Relaxed structures: C26H12Br4GaS14

Biaxial strain was applied to C26H12Br4GaS14 in the (001) plane. Positive strain is tensile. The atoms and the rest of the lattice relaxed, so that the only stress is the imposed one.

C26H12Br4GaS14 (P21/m), relaxed in r2SCAN+D3(BJ):
{"group": "P2_1/m", "cell": {"a": 7.008, "b": 35.229, "c": 7.615, "beta": 106.17}, "sites": [["Br", "2e", 0.0565, 0.75, 0.3459], ["Br", "2e", 0.1913, 0.75, 0.8901], ["Br", "4f", 0.4886, 0.1957, 0.7025], ["C", "4f", 0.18, 0.5961, 0.5124], ["C", "4f", 0.1899, 0.6353, 0.5036], ["C", "4f", 0.2062, 0.1783, 0.03], ["C", "4f", 0.2116, 0.5789, 0.6826], ["C", "4f", 0.23, 0.6573, 0.6621], ["C", "4f", 0.2407, 0.181, 0.2116], ["C", "4f", 0.2426, 0.1101, 0.1524], ["C", "4f", 0.2485, 0.5313, 0.9472], ["C", "4f", 0.2501, 0.601, 0.8419], ["C", "4f", 0.2516, 0.0705, 0.1592], ["C", "4f", 0.253, 0.0009, 0.0495], ["C", "4f", 0.2598, 0.6405, 0.8321], ["C", "4f", 0.2839, 0.0488, 0.3203], ["Ga", "2e", 0.3162, 0.75, 0.2076], ["H", "4f", 0.1473, 0.579, 0.3896], ["H", "4f", 0.1684, 0.6491, 0.3726], ["H", "4f", 0.1814, 0.2015, 0.933], ["H", "4f", 0.2377, 0.6879, 0.6527], ["H", "4f", 0.2479, 0.2072, 0.2868], ["H", "4f", 0.2904, 0.6576, 0.9549], ["S", "4f", 0.2006, 0.133, 0.9451], ["S", "4f", 0.2081, 0.53, 0.7114], ["S", "4f", 0.2239, 0.0459, 0.953], ["S", "4f", 0.2735, 0.1397, 0.3384], ["S", "4f", 0.287, 0.5762, 0.0461], ["S", "4f", 0.2915, 0.5002, 0.2839], ["S", "4f", 0.3156, 0.0654, 0.5302]]}

C26H12Br4GaS14 (P21/m), relaxed in rVV10:
{"group": "P2_1/m", "cell": {"a": 7.015, "b": 35.29, "c": 7.576, "beta": 106.7}, "sites": [["Br", "2e", 0.0512, 0.75, 0.3463], ["Br", "2e", 0.1836, 0.75, 0.8765], ["Br", "4f", 0.4872, 0.1948, 0.7065], ["C", "4f", 0.1777, 0.5966, 0.5064], ["C", "4f", 0.1879, 0.636, 0.4975], ["C", "4f", 0.2046, 0.1793, 0.0288], ["C", "4f", 0.2106, 0.5794, 0.679], ["C", "4f", 0.2292, 0.6581, 0.6581], ["C", "4f", 0.2406, 0.1822, 0.2127], ["C", "4f", 0.242, 0.1107, 0.1546], ["C", "4f", 0.25, 0.5314, 0.9482], ["C", "4f", 0.2505, 0.6016, 0.8402], ["C", "4f", 0.2516, 0.071, 0.1628], ["C", "4f", 0.2546, 0.0008, 0.0517], ["C", "4f", 0.2602, 0.6412, 0.8304], ["C", "4f", 0.2854, 0.0493, 0.326], ["Ga", "2e", 0.3128, 0.75, 0.2023], ["H", "4f", 0.144, 0.5795, 0.3817], ["H", "4f", 0.166, 0.6498, 0.3646], ["H", "4f", 0.1786, 0.2024, 0.9295], ["H", "4f", 0.2366, 0.6888, 0.6487], ["H", "4f", 0.248, 0.2086, 0.2883], ["H", "4f", 0.2921, 0.6584, 0.955], ["S", "4f", 0.1982, 0.1335, 0.943], ["S", "4f", 0.2067, 0.53, 0.708], ["S", "4f", 0.223, 0.0462, 0.953], ["S", "4f", 0.2746, 0.1407, 0.3432], ["S", "4f", 0.29, 0.5767, 0.0486], ["S", "4f", 0.2953, 0.5002, 0.2904], ["S", "4f", 0.3186, 0.0659, 0.5394]]}

C26H12Br4GaS14 (P21/m), relaxed in HSE06+D3(BJ):
{"group": "P2_1/m", "cell": {"a": 6.96, "b": 35.152, "c": 7.563, "beta": 106.35}, "sites": [["Br", "2e", 0.0524, 0.75, 0.3428], ["Br", "2e", 0.1906, 0.75, 0.8851], ["Br", "4f", 0.4903, 0.1955, 0.7038], ["C", "4f", 0.1799, 0.5962, 0.5117], ["C", "4f", 0.1897, 0.6353, 0.5041], ["C", "4f", 0.2053, 0.1785, 0.0287], ["C", "4f", 0.2117, 0.5787, 0.6823], ["C", "4f", 0.2298, 0.6571, 0.664], ["C", "4f", 0.2407, 0.1811, 0.2112], ["C", "4f", 0.2415, 0.1104, 0.1514], ["C", "4f", 0.249, 0.5309, 0.9463], ["C", "4f", 0.2504, 0.0708, 0.1576], ["C", "4f", 0.2508, 0.6006, 0.8428], ["C", "4f", 0.2528, 0.0013, 0.0482], ["C", "4f", 0.2603, 0.64, 0.8343], ["C", "4f", 0.2841, 0.0491, 0.3196], ["Ga", "2e", 0.3145, 0.75, 0.205], ["H", "4f", 0.1475, 0.5792, 0.3874], ["H", "4f", 0.1682, 0.6493, 0.3727], ["H", "4f", 0.1803, 0.2017, 0.9312], ["H", "4f", 0.237, 0.6877, 0.6555], ["H", "4f", 0.2488, 0.2074, 0.287], ["H", "4f", 0.2917, 0.6571, 0.9585], ["S", "4f", 0.1982, 0.1331, 0.9434], ["S", "4f", 0.2073, 0.5298, 0.7097], ["S", "4f", 0.2213, 0.0462, 0.9508], ["S", "4f", 0.2734, 0.1397, 0.338], ["S", "4f", 0.2889, 0.5755, 0.0472], ["S", "4f", 0.2925, 0.0003, 0.2839], ["S", "4f", 0.3171, 0.0657, 0.5306]]}

C26H12Br4GaS14 (P21/m), -1.6% biaxial strain in the (001) plane, relaxed in r2SCAN+D3(BJ):
{"group": "P2_1/m", "cell": {"a": 6.891, "b": 34.777, "c": 7.652, "beta": 104.12}, "sites": [["Br", "2e", 0.0494, 0.75, 0.3511], ["Br", "2e", 0.204, 0.75, 0.9027], ["Br", "4f", 0.486, 0.195, 0.6973], ["C", "4f", 0.1736, 0.5978, 0.5116], ["C", "4f", 0.1812, 0.6375, 0.5038], ["C", "4f", 0.208, 0.5801, 0.6795], ["C", "4f", 0.2091, 0.1808, 0.0335], ["C", "4f", 0.2231, 0.6595, 0.6609], ["C", "4f", 0.2442, 0.1114, 0.1495], ["C", "4f", 0.2452, 0.183, 0.2134], ["C", "4f", 0.2473, 0.5315, 0.9396], ["C", "4f", 0.2473, 0.6023, 0.8375], ["C", "4f", 0.2518, 0.001, 0.0412], ["C", "4f", 0.2524, 0.0713, 0.1536], ["C", "4f", 0.2559, 0.6423, 0.8288], ["C", "4f", 0.2854, 0.049, 0.312], ["Ga", "2e", 0.3196, 0.75, 0.2154], ["H", "4f", 0.1405, 0.5807, 0.39], ["H", "4f", 0.1566, 0.6517, 0.3746], ["H", "4f", 0.1839, 0.2045, 0.9392], ["H", "4f", 0.2297, 0.6905, 0.6521], ["H", "4f", 0.2538, 0.2093, 0.2898], ["H", "4f", 0.2876, 0.6595, 0.9504], ["S", "4f", 0.2014, 0.1351, 0.9462], ["S", "4f", 0.2061, 0.5305, 0.7065], ["S", "4f", 0.2226, 0.0468, 0.9479], ["S", "4f", 0.278, 0.1408, 0.3356], ["S", "4f", 0.2846, 0.5768, 0.0386], ["S", "4f", 0.2898, 0.5006, 0.273], ["S", "4f", 0.3195, 0.0653, 0.5208]]}

C26H12Br4GaS14 (P21/m), -1.6% biaxial strain in the (001) plane, relaxed in rVV10:
{"group": "P2_1/m", "cell": {"a": 6.903, "b": 34.726, "c": 7.621, "beta": 105.5}, "sites": [["Br", "2e", 0.0492, 0.75, 0.3462], ["Br", "2e", 0.1966, 0.75, 0.8817], ["Br", "4f", 0.4823, 0.1939, 0.7075], ["C", "4f", 0.1772, 0.5968, 0.5066], ["C", "4f", 0.186, 0.6368, 0.4952], ["C", "4f", 0.2068, 0.1822, 0.0369], ["C", "4f", 0.2111, 0.5797, 0.6785], ["C", "4f", 0.2276, 0.6595, 0.6528], ["C", "4f", 0.2411, 0.1123, 0.1574], ["C", "4f", 0.2433, 0.1848, 0.2191], ["C", "4f", 0.2506, 0.072, 0.1639], ["C", "4f", 0.2508, 0.6026, 0.8368], ["C", "4f", 0.2508, 0.5317, 0.9473], ["C", "4f", 0.2545, 0.0009, 0.0512], ["C", "4f", 0.2598, 0.6428, 0.8246], ["C", "4f", 0.2843, 0.0497, 0.3247], ["Ga", "2e", 0.3178, 0.75, 0.2033], ["H", "4f", 0.1435, 0.5791, 0.3844], ["H", "4f", 0.1627, 0.6505, 0.3628], ["H", "4f", 0.1814, 0.2058, 0.9396], ["H", "4f", 0.2344, 0.6907, 0.6415], ["H", "4f", 0.2522, 0.2114, 0.2956], ["H", "4f", 0.2916, 0.6606, 0.9468], ["S", "4f", 0.1976, 0.1359, 0.9492], ["S", "4f", 0.208, 0.5297, 0.7097], ["S", "4f", 0.2221, 0.0471, 0.9551], ["S", "4f", 0.2753, 0.1423, 0.3458], ["S", "4f", 0.2897, 0.5779, 0.0443], ["S", "4f", 0.2935, 0.5005, 0.2873], ["S", "4f", 0.3175, 0.0663, 0.5367]]}

C26H12Br4GaS14 (P21/m), -1.6% biaxial strain in the (001) plane, relaxed in HSE06+D3(BJ):
{"group": "P2_1/m", "cell": {"a": 6.848, "b": 34.647, "c": 7.596, "beta": 104.25}, "sites": [["Br", "2e", 0.0467, 0.75, 0.3478], ["Br", "2e", 0.2054, 0.75, 0.8969], ["Br", "4f", 0.4876, 0.1947, 0.6998], ["C", "4f", 0.172, 0.5976, 0.5088], ["C", "4f", 0.18, 0.6373, 0.5018], ["C", "4f", 0.2069, 0.5797, 0.6773], ["C", "4f", 0.2083, 0.1815, 0.034], ["C", "4f", 0.2227, 0.6592, 0.6602], ["C", "4f", 0.2427, 0.1119, 0.1492], ["C", "4f", 0.2458, 0.1835, 0.2147], ["C", "4f", 0.2473, 0.5309, 0.9375], ["C", "4f", 0.2476, 0.6017, 0.8364], ["C", "4f", 0.2508, 0.0718, 0.1522], ["C", "4f", 0.2514, 0.0017, 0.0391], ["C", "4f", 0.2564, 0.6418, 0.8285], ["C", "4f", 0.2859, 0.0494, 0.3112], ["Ga", "2e", 0.3186, 0.75, 0.2118], ["H", "4f", 0.1383, 0.5805, 0.386], ["H", "4f", 0.1551, 0.6517, 0.3719], ["H", "4f", 0.183, 0.2053, 0.9394], ["H", "4f", 0.2292, 0.6903, 0.6519], ["H", "4f", 0.256, 0.2099, 0.2923], ["H", "4f", 0.2893, 0.6589, 0.9513], ["S", "4f", 0.1984, 0.1357, 0.9456], ["S", "4f", 0.204, 0.5301, 0.7034], ["S", "4f", 0.2194, 0.0474, 0.9455], ["S", "4f", 0.2782, 0.1411, 0.3364], ["S", "4f", 0.2866, 0.5761, 0.0379], ["S", "4f", 0.2915, 0, 0.2723], ["S", "4f", 0.3218, 0.0657, 0.5213]]}

C26H12Br4GaS14 (P21/m), -0.8% biaxial strain in the (001) plane, relaxed in r2SCAN+D3(BJ):
{"group": "P2_1/m", "cell": {"a": 6.945, "b": 35.06, "c": 7.63, "beta": 105.37}, "sites": [["Br", "2e", 0.0537, 0.75, 0.3507], ["Br", "2e", 0.196, 0.75, 0.8976], ["Br", "4f", 0.4869, 0.1955, 0.6985], ["C", "4f", 0.1783, 0.597, 0.5148], ["C", "4f", 0.187, 0.6363, 0.5068], ["C", "4f", 0.2065, 0.1793, 0.0294], ["C", "4f", 0.211, 0.5795, 0.684], ["C", "4f", 0.2276, 0.6583, 0.6648], ["C", "4f", 0.2419, 0.1819, 0.2104], ["C", "4f", 0.243, 0.1107, 0.1507], ["C", "4f", 0.2485, 0.5314, 0.9463], ["C", "4f", 0.2494, 0.6016, 0.8429], ["C", "4f", 0.252, 0.0709, 0.1573], ["C", "4f", 0.2529, 0.0009, 0.0479], ["C", "4f", 0.2585, 0.6412, 0.8339], ["C", "4f", 0.2845, 0.0491, 0.3178], ["Ga", "2e", 0.3178, 0.75, 0.2131], ["H", "4f", 0.1457, 0.5799, 0.3924], ["H", "4f", 0.1643, 0.6503, 0.3766], ["H", "4f", 0.1813, 0.2025, 0.9331], ["H", "4f", 0.2346, 0.689, 0.656], ["H", "4f", 0.2496, 0.2082, 0.2854], ["H", "4f", 0.2893, 0.6583, 0.9564], ["S", "4f", 0.2001, 0.1337, 0.9445], ["S", "4f", 0.2083, 0.5303, 0.7116], ["S", "4f", 0.2239, 0.0462, 0.9519], ["S", "4f", 0.2751, 0.1403, 0.3361], ["S", "4f", 0.2863, 0.5764, 0.0456], ["S", "4f", 0.2909, 0.5001, 0.2812], ["S", "4f", 0.3171, 0.0657, 0.527]]}

C26H12Br4GaS14 (P21/m), -0.8% biaxial strain in the (001) plane, relaxed in rVV10:
{"group": "P2_1/m", "cell": {"a": 6.958, "b": 35.008, "c": 7.602, "beta": 106.24}, "sites": [["Br", "2e", 0.0529, 0.75, 0.3475], ["Br", "2e", 0.1913, 0.75, 0.8801], ["Br", "4f", 0.4825, 0.1944, 0.7059], ["C", "4f", 0.179, 0.5968, 0.5077], ["C", "4f", 0.1888, 0.6364, 0.4976], ["C", "4f", 0.204, 0.1807, 0.0312], ["C", "4f", 0.2118, 0.5796, 0.6799], ["C", "4f", 0.2299, 0.6588, 0.6567], ["C", "4f", 0.2402, 0.1835, 0.2143], ["C", "4f", 0.2408, 0.1115, 0.1553], ["C", "4f", 0.2507, 0.0715, 0.1633], ["C", "4f", 0.2507, 0.5316, 0.9488], ["C", "4f", 0.2514, 0.6021, 0.8397], ["C", "4f", 0.2548, 0.0008, 0.0523], ["C", "4f", 0.261, 0.642, 0.8287], ["C", "4f", 0.2846, 0.0496, 0.3255], ["Ga", "2e", 0.3174, 0.75, 0.2038], ["H", "4f", 0.1455, 0.5793, 0.3842], ["H", "4f", 0.1667, 0.6501, 0.365], ["H", "4f", 0.1781, 0.204, 0.9326], ["H", "4f", 0.2373, 0.6898, 0.6464], ["H", "4f", 0.2479, 0.2101, 0.2899], ["H", "4f", 0.2927, 0.6595, 0.9521], ["S", "4f", 0.1969, 0.1346, 0.9451], ["S", "4f", 0.2079, 0.5299, 0.71], ["S", "4f", 0.2225, 0.0466, 0.9544], ["S", "4f", 0.2737, 0.1416, 0.3434], ["S", "4f", 0.2902, 0.5773, 0.0476], ["S", "4f", 0.2944, 0.5003, 0.2896], ["S", "4f", 0.3175, 0.0663, 0.5381]]}

C26H12Br4GaS14 (P21/m), -0.8% biaxial strain in the (001) plane, relaxed in HSE06+D3(BJ):
{"group": "P2_1/m", "cell": {"a": 6.902, "b": 34.928, "c": 7.573, "beta": 105.35}, "sites": [["Br", "2e", 0.0498, 0.75, 0.3471], ["Br", "2e", 0.1975, 0.75, 0.8919], ["Br", "4f", 0.4888, 0.1952, 0.7007], ["C", "4f", 0.1769, 0.5969, 0.5125], ["C", "4f", 0.1861, 0.6363, 0.5055], ["C", "4f", 0.2057, 0.1799, 0.03], ["C", "4f", 0.2101, 0.5792, 0.6821], ["C", "4f", 0.2276, 0.658, 0.665], ["C", "4f", 0.2414, 0.1112, 0.1503], ["C", "4f", 0.2423, 0.1824, 0.2117], ["C", "4f", 0.2488, 0.5308, 0.9441], ["C", "4f", 0.25, 0.601, 0.8422], ["C", "4f", 0.2504, 0.0714, 0.1558], ["C", "4f", 0.2527, 0.0016, 0.0456], ["C", "4f", 0.2594, 0.6407, 0.8343], ["C", "4f", 0.285, 0.0495, 0.3168], ["Ga", "2e", 0.3165, 0.75, 0.2097], ["H", "4f", 0.1438, 0.5799, 0.3887], ["H", "4f", 0.1631, 0.6505, 0.3749], ["H", "4f", 0.1803, 0.2033, 0.9334], ["H", "4f", 0.2346, 0.6889, 0.657], ["H", "4f", 0.2513, 0.2088, 0.288], ["H", "4f", 0.2915, 0.6578, 0.9581], ["S", "4f", 0.1973, 0.1343, 0.9439], ["S", "4f", 0.2063, 0.5299, 0.7085], ["S", "4f", 0.2206, 0.0468, 0.9493], ["S", "4f", 0.275, 0.1406, 0.3368], ["S", "4f", 0.2883, 0.5756, 0.0451], ["S", "4f", 0.2925, 0.0005, 0.2803], ["S", "4f", 0.3193, 0.066, 0.5274]]}

C26H12Br4GaS14 (P21/m), +0.8% biaxial strain in the (001) plane, relaxed in r2SCAN+D3(BJ):
{"group": "P2_1/m", "cell": {"a": 7.056, "b": 35.625, "c": 7.6, "beta": 107.05}, "sites": [["Br", "2e", 0.056, 0.75, 0.3457], ["Br", "2e", 0.1848, 0.75, 0.8883], ["Br", "4f", 0.4918, 0.1963, 0.7003], ["C", "4f", 0.1824, 0.5956, 0.5158], ["C", "4f", 0.1927, 0.6344, 0.5084], ["C", "4f", 0.2047, 0.1765, 0.0237], ["C", "4f", 0.2126, 0.5784, 0.6861], ["C", "4f", 0.2314, 0.6559, 0.6682], ["C", "4f", 0.2389, 0.1795, 0.2061], ["C", "4f", 0.2429, 0.1092, 0.1507], ["C", "4f", 0.2484, 0.531, 0.9504], ["C", "4f", 0.25, 0.6, 0.8467], ["C", "4f", 0.2524, 0.0701, 0.1595], ["C", "4f", 0.2534, 0.001, 0.0521], ["C", "4f", 0.2598, 0.639, 0.8384], ["C", "4f", 0.2844, 0.0489, 0.3221], ["Ga", "2e", 0.3128, 0.75, 0.2081], ["H", "4f", 0.1508, 0.5788, 0.3918], ["H", "4f", 0.1727, 0.6481, 0.3774], ["H", "4f", 0.1797, 0.1992, 0.9252], ["H", "4f", 0.2391, 0.6862, 0.66], ["H", "4f", 0.2454, 0.2056, 0.2799], ["H", "4f", 0.2897, 0.6558, 0.9623], ["S", "4f", 0.2004, 0.1314, 0.9412], ["S", "4f", 0.2087, 0.5299, 0.7136], ["S", "4f", 0.2252, 0.0454, 0.9536], ["S", "4f", 0.2727, 0.1389, 0.3358], ["S", "4f", 0.2865, 0.5752, 0.0512], ["S", "4f", 0.2924, 0.0003, 0.2877], ["S", "4f", 0.3158, 0.0655, 0.5324]]}

C26H12Br4GaS14 (P21/m), +0.8% biaxial strain in the (001) plane, relaxed in rVV10:
{"group": "P2_1/m", "cell": {"a": 7.07, "b": 35.573, "c": 7.573, "beta": 107.6}, "sites": [["Br", "2e", 0.0551, 0.75, 0.3489], ["Br", "2e", 0.1787, 0.75, 0.8771], ["Br", "4f", 0.4872, 0.1952, 0.7026], ["C", "4f", 0.1806, 0.5966, 0.5092], ["C", "4f", 0.1913, 0.6357, 0.502], ["C", "4f", 0.2034, 0.1778, 0.0202], ["C", "4f", 0.2114, 0.5792, 0.6815], ["C", "4f", 0.2308, 0.6574, 0.6638], ["C", "4f", 0.2386, 0.1812, 0.2046], ["C", "4f", 0.2428, 0.1101, 0.1503], ["C", "4f", 0.2495, 0.5313, 0.9497], ["C", "4f", 0.2501, 0.601, 0.844], ["C", "4f", 0.2525, 0.0707, 0.1606], ["C", "4f", 0.2546, 0.0008, 0.0523], ["C", "4f", 0.26, 0.6403, 0.8359], ["C", "4f", 0.2859, 0.0494, 0.3251], ["Ga", "2e", 0.3124, 0.75, 0.2048], ["H", "4f", 0.1483, 0.5798, 0.3834], ["H", "4f", 0.1715, 0.6496, 0.3694], ["H", "4f", 0.1771, 0.2006, 0.9194], ["H", "4f", 0.2385, 0.6879, 0.6557], ["H", "4f", 0.2448, 0.2075, 0.2787], ["H", "4f", 0.291, 0.6572, 0.9616], ["S", "4f", 0.199, 0.1323, 0.9368], ["S", "4f", 0.2066, 0.5302, 0.7088], ["S", "4f", 0.2235, 0.0457, 0.9513], ["S", "4f", 0.2739, 0.1402, 0.3378], ["S", "4f", 0.2888, 0.5761, 0.0522], ["S", "4f", 0.2955, 0.0003, 0.2917], ["S", "4f", 0.3188, 0.0662, 0.5386]]}

C26H12Br4GaS14 (P21/m), +0.8% biaxial strain in the (001) plane, relaxed in HSE06+D3(BJ):
{"group": "P2_1/m", "cell": {"a": 7.012, "b": 35.492, "c": 7.543, "beta": 106.97}, "sites": [["Br", "2e", 0.0515, 0.75, 0.3418], ["Br", "2e", 0.1847, 0.75, 0.8822], ["Br", "4f", 0.494, 0.196, 0.703], ["C", "4f", 0.1811, 0.5958, 0.5138], ["C", "4f", 0.1918, 0.6346, 0.5078], ["C", "4f", 0.2038, 0.177, 0.0239], ["C", "4f", 0.2117, 0.5782, 0.6843], ["C", "4f", 0.2314, 0.6559, 0.6692], ["C", "4f", 0.2391, 0.1799, 0.2071], ["C", "4f", 0.2416, 0.1097, 0.1498], ["C", "4f", 0.2489, 0.5304, 0.9481], ["C", "4f", 0.2507, 0.5996, 0.8464], ["C", "4f", 0.251, 0.0705, 0.1574], ["C", "4f", 0.2533, 0.0016, 0.0495], ["C", "4f", 0.2608, 0.6387, 0.8395], ["C", "4f", 0.2849, 0.0492, 0.3207], ["Ga", "2e", 0.3108, 0.75, 0.2042], ["H", "4f", 0.1489, 0.5792, 0.3882], ["H", "4f", 0.1716, 0.6486, 0.3764], ["H", "4f", 0.1784, 0.1999, 0.9251], ["H", "4f", 0.2392, 0.6863, 0.6621], ["H", "4f", 0.2466, 0.2061, 0.2821], ["H", "4f", 0.292, 0.6554, 0.965], ["S", "4f", 0.1979, 0.132, 0.94], ["S", "4f", 0.2067, 0.5297, 0.7102], ["S", "4f", 0.2218, 0.0459, 0.9505], ["S", "4f", 0.2728, 0.1391, 0.3361], ["S", "4f", 0.2886, 0.5745, 0.0509], ["S", "4f", 0.2939, 0.0009, 0.2864], ["S", "4f", 0.3177, 0.0658, 0.5323]]}

C26H12Br4GaS14 (P21/m), +1.6% biaxial strain in the (001) plane, relaxed in r2SCAN+D3(BJ):
{"group": "P2_1/m", "cell": {"a": 7.112, "b": 35.908, "c": 7.596, "beta": 108.04}, "sites": [["Br", "2e", 0.0565, 0.75, 0.3412], ["Br", "2e", 0.1778, 0.75, 0.882], ["Br", "4f", 0.4945, 0.1967, 0.7023], ["C", "4f", 0.1852, 0.595, 0.5153], ["C", "4f", 0.1953, 0.6335, 0.508], ["C", "4f", 0.2062, 0.1749, 0.0213], ["C", "4f", 0.2137, 0.5779, 0.6862], ["C", "4f", 0.2317, 0.6549, 0.6683], ["C", "4f", 0.2399, 0.1781, 0.2043], ["C", "4f", 0.2444, 0.1083, 0.1505], ["C", "4f", 0.248, 0.531, 0.9515], ["C", "4f", 0.2496, 0.5995, 0.8472], ["C", "4f", 0.2532, 0.0008, 0.0533], ["C", "4f", 0.2534, 0.0694, 0.16], ["C", "4f", 0.2587, 0.6382, 0.8388], ["C", "4f", 0.2842, 0.0484, 0.3235], ["Ga", "2e", 0.3097, 0.75, 0.2041], ["H", "4f", 0.1551, 0.5784, 0.3909], ["H", "4f", 0.177, 0.6471, 0.3767], ["H", "4f", 0.1814, 0.1973, 0.9219], ["H", "4f", 0.2389, 0.685, 0.66], ["H", "4f", 0.2462, 0.2041, 0.2776], ["H", "4f", 0.2872, 0.6549, 0.9632], ["S", "4f", 0.2022, 0.1301, 0.9397], ["S", "4f", 0.2097, 0.5299, 0.714], ["S", "4f", 0.2263, 0.0448, 0.954], ["S", "4f", 0.2736, 0.1379, 0.3356], ["S", "4f", 0.2857, 0.5749, 0.0525], ["S", "4f", 0.292, 0.0002, 0.2897], ["S", "4f", 0.3146, 0.0651, 0.534]]}

C26H12Br4GaS14 (P21/m), +1.6% biaxial strain in the (001) plane, relaxed in rVV10:
{"group": "P2_1/m", "cell": {"a": 7.126, "b": 35.855, "c": 7.561, "beta": 108.24}, "sites": [["Br", "2e", 0.055, 0.75, 0.3483], ["Br", "2e", 0.1737, 0.75, 0.8753], ["Br", "4f", 0.4902, 0.1956, 0.701], ["C", "4f", 0.1819, 0.5965, 0.51], ["C", "4f", 0.193, 0.6353, 0.5042], ["C", "4f", 0.2033, 0.1765, 0.0148], ["C", "4f", 0.2115, 0.579, 0.6822], ["C", "4f", 0.2314, 0.6566, 0.6673], ["C", "4f", 0.2378, 0.18, 0.1998], ["C", "4f", 0.2436, 0.1094, 0.1476], ["C", "4f", 0.2488, 0.5312, 0.9498], ["C", "4f", 0.2495, 0.6004, 0.846], ["C", "4f", 0.2532, 0.0704, 0.159], ["C", "4f", 0.2543, 0.0009, 0.0519], ["C", "4f", 0.2596, 0.6395, 0.8392], ["C", "4f", 0.2862, 0.0493, 0.3245], ["Ga", "2e", 0.3097, 0.75, 0.2048], ["H", "4f", 0.1504, 0.58, 0.3832], ["H", "4f", 0.1743, 0.6493, 0.3718], ["H", "4f", 0.1771, 0.199, 0.9131], ["H", "4f", 0.2393, 0.6869, 0.6604], ["H", "4f", 0.2433, 0.2062, 0.2731], ["H", "4f", 0.29, 0.6561, 0.966], ["S", "4f", 0.2002, 0.1312, 0.9328], ["S", "4f", 0.2063, 0.5304, 0.708], ["S", "4f", 0.2239, 0.0453, 0.9496], ["S", "4f", 0.2736, 0.1395, 0.3348], ["S", "4f", 0.2878, 0.5755, 0.054], ["S", "4f", 0.2956, 0.0005, 0.2922], ["S", "4f", 0.3191, 0.0662, 0.5383]]}

C26H12Br4GaS14 (P21/m), +1.6% biaxial strain in the (001) plane, relaxed in HSE06+D3(BJ):
{"group": "P2_1/m", "cell": {"a": 7.067, "b": 35.773, "c": 7.534, "beta": 107.65}, "sites": [["Br", "2e", 0.0502, 0.75, 0.3386], ["Br", "2e", 0.1785, 0.75, 0.8782], ["Br", "4f", 0.498, 0.1964, 0.7036], ["C", "4f", 0.183, 0.5953, 0.5144], ["C", "4f", 0.194, 0.6338, 0.509], ["C", "4f", 0.2039, 0.1756, 0.0207], ["C", "4f", 0.2124, 0.5778, 0.6852], ["C", "4f", 0.2323, 0.6549, 0.6713], ["C", "4f", 0.2386, 0.1787, 0.2045], ["C", "4f", 0.2421, 0.1089, 0.1489], ["C", "4f", 0.2486, 0.5303, 0.9491], ["C", "4f", 0.2505, 0.599, 0.8481], ["C", "4f", 0.2514, 0.0701, 0.1575], ["C", "4f", 0.2532, 0.0016, 0.0504], ["C", "4f", 0.2607, 0.6378, 0.8418], ["C", "4f", 0.2848, 0.049, 0.3216], ["Ga", "2e", 0.3069, 0.75, 0.2019], ["H", "4f", 0.1516, 0.5789, 0.3882], ["H", "4f", 0.175, 0.6478, 0.3775], ["H", "4f", 0.1787, 0.1983, 0.9211], ["H", "4f", 0.2401, 0.6851, 0.6646], ["H", "4f", 0.2457, 0.2047, 0.279], ["H", "4f", 0.2912, 0.6543, 0.9679], ["S", "4f", 0.1987, 0.1309, 0.9379], ["S", "4f", 0.207, 0.5297, 0.7106], ["S", "4f", 0.2224, 0.0455, 0.9504], ["S", "4f", 0.2724, 0.1383, 0.3351], ["S", "4f", 0.2881, 0.5739, 0.0529], ["S", "4f", 0.2939, 0.001, 0.2882], ["S", "4f", 0.317, 0.0656, 0.5335]]}

C26H12Br4GaS14 (P21/m), +1.6% biaxial strain in the (001) plane, other dimensions held, relaxed in r2SCAN+D3(BJ):
{"group": "P2_1/m", "cell": {"a": 7.114, "b": 35.908, "c": 7.624, "beta": 106.57}, "sites": [["Br", "2e", 0.0532, 0.75, 0.3436], ["Br", "2e", 0.186, 0.75, 0.8899], ["Br", "4f", 0.4968, 0.1966, 0.6997], ["C", "4f", 0.1832, 0.5952, 0.5179], ["C", "4f", 0.1936, 0.6337, 0.5112], ["C", "4f", 0.2039, 0.1753, 0.0222], ["C", "4f", 0.2129, 0.5779, 0.6872], ["C", "4f", 0.232, 0.6549, 0.6707], ["C", "4f", 0.2381, 0.1783, 0.2038], ["C", "4f", 0.2424, 0.1086, 0.1489], ["C", "4f", 0.2483, 0.5307, 0.9495], ["C", "4f", 0.2504, 0.5993, 0.8475], ["C", "4f", 0.252, 0.0697, 0.1576], ["C", "4f", 0.2532, 0.0011, 0.0506], ["C", "4f", 0.2602, 0.638, 0.8399], ["C", "4f", 0.2842, 0.0486, 0.3197], ["Ga", "2e", 0.3105, 0.75, 0.2082], ["H", "4f", 0.1518, 0.5787, 0.3942], ["H", "4f", 0.1738, 0.6474, 0.381], ["H", "4f", 0.1789, 0.1978, 0.924], ["H", "4f", 0.2397, 0.685, 0.6631], ["H", "4f", 0.2447, 0.2043, 0.2773], ["H", "4f", 0.2899, 0.6546, 0.9635], ["S", "4f", 0.1996, 0.1305, 0.9402], ["S", "4f", 0.2084, 0.5298, 0.7136], ["S", "4f", 0.225, 0.0452, 0.9525], ["S", "4f", 0.2722, 0.1381, 0.3331], ["S", "4f", 0.2865, 0.5745, 0.0505], ["S", "4f", 0.2923, 0.0005, 0.2852], ["S", "4f", 0.3156, 0.0651, 0.5291]]}
